Computed properties of MoPt2Se3Te3 (P3m1)

MoPt2Se3Te3 was modelled from VPt2Se3Te3 (P3m1; itself made from PtSe2 by substitution) by replacing V by Ta, then replacing Ta by Mo.

VASP relaxed the cell in r2SCAN+rVV10, with PBE PAW potentials (Se, Mo_sv, Te, Pt), a 450 eV cutoff, Gaussian smearing of 0.1 eV. A copy was also relaxed with rev-vdW-DF2 (VASP).

Computing times, on virtual CPUs of a shared Intel Xeon server
Method | k-points | One run
r2SCAN+rVV10 (VASP) | 10×10×2 | not given
rev-vdW-DF2 (VASP) | 10×10×2 | not given
LAK (VASP) | 10×10×2 | not given
mBEEF (VASP) | 10×10×2 | not given
HSE06 (VASP) | 10×10×2 | not given
PBEsol+DMFT (w2dynamics) | 10×10×2 | 13 min on 8 CPUs
One run is the wall time to compute the 9-atom cell from scratch, at fixed geometry with those k-points, plus any analysis of its bands, orbitals and charges, which differs between methods. HSE06 (VASP) takes its exact exchange from every second k-point along each axis. DMFT's k-points and times are for primitive cells, which can have fewer atoms, and one run covers its bands and all the iterations of its loop.

A machine-learned potential finds that this structure, once disturbed, distorts and gains at least 59 meV per atom.

The crystal is trigonal, P3m1 (No. 156), with a = 3.780 Å, c = 17.253 Å. Its sites are Mo 1a (0, 0, 0.6826); Se 1c (2/3, 1/3, 0.2322), 1b (1/3, 2/3, 0.0915), 1b (1/3, 2/3, 0.7639); Te 1c (2/3, 1/3, 0.5822), 1b (1/3, 2/3, 0.3935), 1c (2/3, 1/3, 0.9303); Pt 1a (0, 0, 0.0153), 1a (0, 0, 0.3084).

Property | Method and value
Formation energy (eV/atom) | r2SCAN+rVV10 gives −0.319, rev-vdW-DF2 gives −0.257
Volume per atom (Å³) | r2SCAN+rVV10 gives 23.72, rev-vdW-DF2 gives 23.27

It has no band gap in r2SCAN+rVV10. It has none in HSE06 either. Dynamical mean-field theory (PBEsol+DMFT in w2dynamics; U = 3.2 eV and J = 0.53 eV on Mo d; a static U of 3 eV on Se p and 2 eV on Te p) describes the paramagnet at 600 K. Such results depend on U and J, and some true Mott insulators stay metals. The paramagnet is a metal whose quasiparticles are damped, so its mass enhancement is rough. It has a mass enhancement of 1.8 and unscreened d moments of up to 1.0 μB.